Relaxed structures: TaTi2Si3C6

In TaTi2Si3C6, every Ti atom was replaced by V, Zr, Nb or Hf. Each began in the structure of TaTi2Si3C6, and the atoms and the lattice relaxed within its symmetry.

TaHf2Si3C6 (P3m1), held on the lattice of TaTi2Si3C6, relaxed in PBEsol (Quantum ESPRESSO):
{"group": "P3m1", "cell": {"a": 3.184, "c": 16.022}, "sites": [["C", "1a", 0, 0, 0.3176], ["C", "1a", 0, 0, 0.8423], ["C", "1b", "1/3", "2/3", 0.5058], ["C", "1b", "1/3", "2/3", 0.9919], ["C", "1c", "2/3", "1/3", 0.1408], ["C", "1c", "2/3", "1/3", 0.6941], ["Hf", "1b", "1/3", "2/3", 0.3757], ["Hf", "1c", "2/3", "1/3", 0.5592], ["Si", "1a", 0, 0, 0.7256], ["Si", "1b", "1/3", "2/3", 0.8758], ["Si", "1c", "2/3", "1/3", 0.0257], ["Ta", "1a", 0, 0, 0.1954]]}
